Computed properties of Ga4TeSe3 (P3m1)

The starting structure is that of GaSe (P6_3/mmc), with 1/4 of the Se replaced by Te in one ordered arrangement.

Method
The geometry is from PBE+D3(BJ) (VASP, 450 eV cutoff) under symmetry constraints. Values from the machine-learned potential SevenNet-l3i5+D3(BJ) follow a separate relaxation.

Computing times, on virtual CPUs of a shared server
Method | k-points | One run
PBE+D3(BJ) (VASP) | 7×7×2 | not given
r2SCAN+D3(BJ) (GPAW) | 7×7×2 | 3 min on 2 CPUs
HSE06 (VASP) | 4×4×1 | not given
SevenNet-l3i5+D3(BJ) | n/a | under 1 s on 1 CPU
One run is the wall time to compute the 8-atom cell from scratch, at fixed geometry with those k-points, plus any analysis of its bands, orbitals and charges, which differs between methods.

Properties
Method | Formation energy (eV/atom) | Bulk modulus (GPa) | Shear modulus (GPa)
PBE+D3(BJ) | −0.472 | 30 | 18
SevenNet-l3i5+D3(BJ) | −0.479 | 29 | 11

Stability
At 0 K, PBE+D3(BJ) finds no imaginary vibration at the zone centre.

Structure
data_Ga4TeSe3
_symmetry_space_group_name_H-M 'P3m1'
_symmetry_Int_Tables_number 156
_cell_length_a 3.853
_cell_length_b 3.853
_cell_length_c 16.092
_cell_angle_alpha 90
_cell_angle_beta 90
_cell_angle_gamma 120
loop_
_atom_site_label
_atom_site_fract_x
_atom_site_fract_y
_atom_site_fract_z
Ga1 0 0 0.167
Ga2 0.3333 0.6667 0.6776
Ga3 0.3333 0.6667 0.8298
Ga4 0 0 0.3184
Se1 0 0 0.6064
Se2 0.3333 0.6667 0.0959
Se3 0 0 0.9005
Te1 0.3333 0.6667 0.4044